Relaxed structures: Mn4Co3Ni

Films of Mn4Co3Ni with (100) faces were cut to different thicknesses. Each has the bulk's composition, and bare surfaces. Indices refer to the conventional cell of the ordered crystal (I4/mmm). On the cubic axes of the simpler crystal in which Co and Ni aren't told apart, (100) is of the type {110}. The in-plane lattice was held at the bulk's, and all atoms relaxed.

The (100) surface of Mn4Co3Ni (I4/mmm), 4.0 Å film, spin-polarized, relaxed in r2SCAN:
16
Lattice="11.4457 0 0 0 4.0461 0 0 0 15.0003" pbc="T T F"
Co 5.723 2.023 6.419
Mn 4.289 0 6.519
Mn 7.156 0 6.519
Co 2.841 2.023 6.455
Co 8.605 2.023 6.455
Mn 1.391 0 6.568
Mn 10.054 0 6.568
Ni 0 2.023 6.562
Ni 5.723 0 8.439
Mn 4.332 2.023 8.433
Mn 7.114 2.023 8.433
Co 2.882 0 8.545
Co 8.564 0 8.545
Mn 1.434 2.023 8.481
Mn 10.012 2.023 8.481
Co 0 0 8.582

The (100) surface of Mn4Co3Ni (I4/mmm), 4.0 Å film, spin-polarized, relaxed in PBEsol:
16
Lattice="11.3188 0 0 0 4.0007 0 0 0 15.0003" pbc="T T F"
Mn 1.462 0 6.439
Mn 9.857 0 6.439
Mn 4.252 0 6.478
Mn 7.067 0 6.478
Ni 0 2 6.579
Co 2.856 2 6.645
Co 8.463 2 6.645
Co 5.659 2 6.752
Co 0 0 8.249
Co 2.803 0 8.355
Ni 5.659 0 8.422
Co 8.516 0 8.355
Mn 1.408 2 8.522
Mn 9.911 2 8.522
Mn 4.198 2 8.561
Mn 7.121 2 8.561

The (100) surface of Mn4Co3Ni (I4/mmm), 6.0 Å film, spin-polarized, relaxed in r2SCAN:
24
Lattice="11.4457 0 0 0 4.0461 0 0 0 17.0006" pbc="T T F"
Co 2.857 2.023 6.426
Co 5.723 2.023 6.432
Co 8.588 2.023 6.426
Mn 1.409 0 6.492
Mn 4.286 0 6.507
Mn 7.159 0 6.507
Mn 10.037 0 6.492
Ni 0 2.023 6.527
Co 0 0 8.5
Co 2.865 0 8.5
Ni 5.723 0 8.5
Co 8.58 0 8.5
Mn 1.465 2.023 8.5
Mn 4.271 2.023 8.5
Mn 7.174 2.023 8.5
Mn 9.98 2.023 8.5
Mn 1.409 0 10.508
Mn 4.286 0 10.494
Mn 7.159 0 10.494
Mn 10.037 0 10.508
Ni 0 2.023 10.474
Co 2.857 2.023 10.574
Co 5.723 2.023 10.569
Co 8.588 2.023 10.574

The (100) surface of Mn4Co3Ni (I4/mmm), 6.0 Å film, spin-polarized, relaxed in PBEsol:
24
Lattice="11.3188 0 0 0 4.0007 0 0 0 17.0006" pbc="T T F"
Mn 1.434 0 6.483
Mn 4.251 0 6.454
Mn 7.068 0 6.454
Mn 9.885 0 6.483
Ni 0 2 6.648
Co 2.849 2 6.656
Co 5.659 2 6.664
Co 8.47 2 6.656
Co 0 0 8.5
Co 2.856 0 8.5
Ni 5.659 0 8.5
Co 8.463 0 8.5
Mn 1.449 2 8.5
Mn 4.244 2 8.5
Mn 7.074 2 8.5
Mn 9.87 2 8.5
Co 2.849 2 10.345
Co 5.659 2 10.337
Co 8.47 2 10.345
Ni 0 2 10.353
Mn 1.434 0 10.518
Mn 4.251 0 10.547
Mn 7.068 0 10.547
Mn 9.885 0 10.518

The (100) surface of Mn4Co3Ni (I4/mmm), 8.0 Å film, spin-polarized, relaxed in r2SCAN:
32
Lattice="11.4457 0 0 0 4.0461 0 0 0 19.0009" pbc="T T F"
Co 2.852 2.023 6.386
Co 5.723 2.023 6.389
Co 8.594 2.023 6.386
Mn 1.411 0 6.496
Mn 4.284 0 6.502
Mn 7.162 0 6.502
Mn 10.034 0 6.496
Ni 0 2.023 6.481
Co 0 0 8.506
Co 2.863 0 8.48
Ni 5.723 0 8.491
Co 8.583 0 8.48
Mn 1.461 2.023 8.469
Mn 4.271 2.023 8.458
Mn 7.174 2.023 8.458
Mn 9.985 2.023 8.469
Mn 1.452 0 10.543
Mn 4.262 0 10.532
Mn 7.184 0 10.532
Mn 9.994 0 10.543
Ni 0 2.023 10.51
Co 2.86 2.023 10.521
Co 5.723 2.023 10.495
Co 8.585 2.023 10.521
Ni 5.723 0 12.519
Mn 1.439 2.023 12.499
Mn 4.311 2.023 12.505
Mn 7.134 2.023 12.505
Mn 10.006 2.023 12.499
Co 0 0 12.612
Co 2.871 0 12.615
Co 8.575 0 12.615

The (100) surface of Mn4Co3Ni (I4/mmm), 8.0 Å film, spin-polarized, relaxed in PBEsol:
32
Lattice="11.3188 0 0 0 4.0007 0 0 0 19.0009" pbc="T T F"
Mn 1.433 0 6.465
Mn 4.256 0 6.46
Mn 7.062 0 6.46
Mn 9.886 0 6.465
Ni 0 2 6.648
Co 2.858 2 6.681
Co 5.659 2 6.718
Co 8.461 2 6.681
Co 0 0 8.506
Co 2.842 0 8.518
Ni 5.659 0 8.534
Co 8.476 0 8.518
Mn 1.437 2 8.49
Mn 4.237 2 8.527
Mn 7.082 2 8.527
Mn 9.882 2 8.49
Mn 1.423 0 10.474
Mn 4.223 0 10.511
Mn 7.096 0 10.511
Mn 9.896 0 10.474
Ni 0 2 10.467
Co 2.817 2 10.482
Co 5.659 2 10.495
Co 8.502 2 10.482
Co 0 0 12.283
Co 2.801 0 12.32
Co 8.518 0 12.32
Ni 5.659 0 12.353
Mn 1.403 2 12.541
Mn 4.227 2 12.536
Mn 7.092 2 12.536
Mn 9.916 2 12.541

The (100) surface of Mn4Co3Ni (I4/mmm), 10.0 Å film, spin-polarized, relaxed in r2SCAN:
40
Lattice="11.4457 0 0 0 4.0461 0 0 0 21.0012" pbc="T T F"
Co 2.858 2.023 6.382
Co 5.723 2.023 6.381
Co 8.588 2.023 6.382
Mn 1.415 0 6.48
Mn 4.288 0 6.484
Mn 7.158 0 6.484
Mn 10.03 0 6.48
Ni 0 2.023 6.475
Co 0 0 8.483
Co 2.866 0 8.46
Ni 5.723 0 8.473
Co 8.579 0 8.46
Mn 1.461 2.023 8.462
Mn 4.274 2.023 8.454
Mn 7.171 2.023 8.454
Mn 9.985 2.023 8.462
Mn 1.453 0 10.501
Mn 4.273 0 10.501
Mn 7.173 0 10.501
Mn 9.993 0 10.501
Ni 0 2.023 10.501
Co 2.867 2.023 10.501
Co 5.723 2.023 10.501
Co 8.579 2.023 10.501
Co 0 0 12.519
Co 2.866 0 12.541
Ni 5.723 0 12.528
Co 8.579 0 12.541
Mn 1.461 2.023 12.539
Mn 4.274 2.023 12.548
Mn 7.171 2.023 12.548
Mn 9.985 2.023 12.539
Mn 1.415 0 14.521
Mn 4.288 0 14.517
Mn 7.158 0 14.517
Mn 10.03 0 14.521
Ni 0 2.023 14.526
Co 2.858 2.023 14.62
Co 5.723 2.023 14.62
Co 8.588 2.023 14.62

The (100) surface of Mn4Co3Ni (I4/mmm), 10.0 Å film, spin-polarized, relaxed in PBEsol:
40
Lattice="11.3188 0 0 0 4.0007 0 0 0 21.0012" pbc="T T F"
Mn 1.422 0 6.475
Mn 4.251 0 6.458
Mn 7.068 0 6.458
Mn 9.897 0 6.475
Ni 0 2 6.647
Co 2.845 2 6.669
Co 5.659 2 6.703
Co 8.473 2 6.669
Co 0 0 8.529
Co 2.836 0 8.522
Ni 5.659 0 8.526
Co 8.483 0 8.522
Mn 1.432 2 8.5
Mn 4.233 2 8.513
Mn 7.086 2 8.513
Mn 9.886 2 8.5
Mn 1.43 0 10.501
Mn 4.23 0 10.501
Mn 7.089 0 10.501
Mn 9.889 0 10.501
Ni 0 2 10.501
Co 2.833 2 10.501
Co 5.659 2 10.501
Co 8.486 2 10.501
Co 0 0 12.472
Co 2.836 0 12.479
Ni 5.659 0 12.475
Co 8.483 0 12.479
Mn 1.432 2 12.501
Mn 4.233 2 12.488
Mn 7.086 2 12.488
Mn 9.886 2 12.501
Co 2.845 2 14.332
Co 5.659 2 14.299
Co 8.473 2 14.332
Ni 0 2 14.354
Mn 1.422 0 14.526
Mn 4.251 0 14.543
Mn 7.068 0 14.543
Mn 9.897 0 14.526
